Relaxed structures: CoAl

Films of CoAl with (10-10) faces were cut to different thicknesses. Each has the bulk's composition, and bare surfaces. The in-plane lattice was held at the bulk's, and all atoms relaxed.

The (10-10) surface of CoAl (P63/mmc), 4.6 Å film, spin-polarized, relaxed in PBEsol (GPAW) (doubtful: the cells may differ in a second way, such as a distortion that only some of them made, so their differences needn't come from the stated change):
8
Lattice="2.683 0 0 0 7.689 0 0 0 16.8699" pbc="T T F"
Al 1.342 0 7.065
Al 1.342 3.844 7.065
Co 0 1.922 7.504
Co 0 5.767 7.501
Co 1.342 1.922 9.369
Co 1.342 5.767 9.366
Al 0 0 9.805
Al 0 3.845 9.805

The (10-10) surface of CoAl (P63/mmc), 7.0 Å film, spin-polarized, relaxed in PBEsol (GPAW) (doubtful: the cells may differ in a second way, such as a distortion that only some of them made, so their differences needn't come from the stated change):
12
Lattice="2.683 0 0 0 7.689 0 0 0 19.1919" pbc="T T F"
Al 1.342 0 7.029
Al 1.342 3.845 7.029
Co 0 1.922 7.638
Co 0 5.767 7.64
Al 0 0 9.596
Co 1.342 1.922 9.595
Al 0 3.845 9.596
Co 1.342 5.767 9.597
Co 0 1.922 11.552
Co 0 5.767 11.554
Al 1.342 0 12.163
Al 1.342 3.844 12.163

The (10-10) surface of CoAl (P63/mmc), 9.3 Å film, spin-polarized, relaxed in PBEsol (GPAW) (doubtful: the cells may differ in a second way, such as a distortion that only some of them made, so their differences needn't come from the stated change):
16
Lattice="2.683 0 0 0 7.689 0 0 0 21.5139" pbc="T T F"
Al 1.342 0 6.988
Al 1.342 3.845 6.988
Co 0 1.922 7.713
Co 0 5.767 7.713
Al 0 0 9.473
Al 0 3.845 9.473
Co 1.342 1.922 9.779
Co 1.342 5.767 9.78
Co 0 1.922 11.734
Co 0 5.767 11.734
Al 1.342 0 12.041
Al 1.342 3.844 12.041
Co 1.342 1.922 13.801
Co 1.342 5.767 13.801
Al 0 0 14.526
Al 0 3.844 14.526
